Relaxed structures: La2PtSi2

Films of La2PtSi2 with (010) faces were cut to different thicknesses. Each has the bulk's composition, and bare surfaces. Indices refer to the conventional cell of the ordered crystal (C2/m). The in-plane lattice was held at the bulk's, and all atoms relaxed.

The (010) surface of La2PtSi2 (C2/m), 4.3 Å film, relaxed in PBEsol:
20
Lattice="10.9304 0.0013 0 -5.3426 9.724 0 0 0 15.138" pbc="T T F"
La 0.014 1.981 5.726
La 5.574 7.744 5.726
Si -2.023 3.884 6.587
Si 7.611 5.842 6.587
La 5.464 3.684 6.684
La 0.124 6.041 6.684
Pt 8.139 1.593 7.066
Si 2.316 3.806 7.08
Si 3.272 5.92 7.08
Pt -2.551 8.132 7.066
Si 5.943 1.058 8.058
Pt 0.121 3.27 8.072
Pt 5.467 6.455 8.072
Si -0.355 8.668 8.058
La 2.795 1.179 8.454
La 2.793 8.546 8.454
Si 10.282 0.98 8.551
Si -4.694 8.746 8.551
La 8.245 2.882 9.412
La -2.658 6.843 9.412

The (010) surface of La2PtSi2 (C2/m), 6.4 Å film, relaxed in PBEsol:
30
Lattice="10.9304 0.0013 0 -5.3426 9.724 0 0 0 17.2761" pbc="T T F"
Si 6.141 0.957 6.468
La 4.566 3.793 6.481
Si -1.59 4.406 6.529
Si 7.178 5.319 6.529
La 1.022 5.932 6.481
Si -0.553 8.769 6.468
La 0.353 2.003 6.641
La 5.234 7.722 6.641
Pt 8.499 0.545 6.728
Pt -2.911 9.18 6.728
Si 9.775 0.076 8.638
La 3.921 1.2 8.638
La 7.774 2.78 8.638
Si 2.128 3.834 8.638
Pt -0.292 4.36 8.638
Pt 5.88 5.365 8.638
Si 3.46 5.891 8.638
La -2.186 6.945 8.638
La 1.667 8.525 8.638
Si -4.187 9.649 8.638
Pt 8.499 0.545 10.548
Pt -2.911 9.18 10.548
La 0.353 2.003 10.635
La 5.234 7.722 10.635
Si -1.59 4.406 10.747
Si 7.178 5.319 10.747
Si 6.141 0.957 10.808
La 4.566 3.793 10.795
La 1.022 5.932 10.795
Si -0.553 8.769 10.808

The (010) surface of La2PtSi2 (C2/m), 8.6 Å film, relaxed in PBEsol:
40
Lattice="10.9304 0.0013 0 -5.3426 9.724 0 0 0 19.4141" pbc="T T F"
La 4.597 3.74 6.367
La 0.991 5.985 6.367
Si -1.598 4.403 6.461
Si 7.186 5.322 6.461
Si 6.145 0.96 6.56
Si -0.557 8.765 6.56
La 0.3 1.95 6.729
La 5.288 7.775 6.729
Pt 8.521 0.459 6.785
Pt -2.933 9.266 6.785
Si 2.142 3.845 8.382
Si 3.446 5.88 8.382
Pt -0.286 4.37 8.54
Pt 5.874 5.355 8.54
La 7.764 2.769 8.604
La -2.176 6.956 8.604
La 3.884 1.096 8.742
La 1.704 8.63 8.742
Si 9.786 0.285 8.812
Si -4.198 9.441 8.812
Si -1.527 4.579 10.602
Si 7.115 5.147 10.602
La 4.376 3.768 10.673
La 1.212 5.958 10.673
La 0.495 2.094 10.81
La 5.093 7.631 10.81
Pt 8.545 0.493 10.874
Pt -2.957 9.232 10.874
Si 6.117 1.018 11.032
Si -0.529 8.707 11.032
Pt -0.261 4.404 12.629
Pt 5.849 5.321 12.629
La 7.959 2.913 12.686
La -2.371 6.812 12.686
Si 2.115 3.903 12.854
Si 3.473 5.822 12.854
Si 9.857 0.46 12.953
La 3.662 1.123 13.047
La 1.926 8.602 13.047
Si -4.269 9.265 12.953
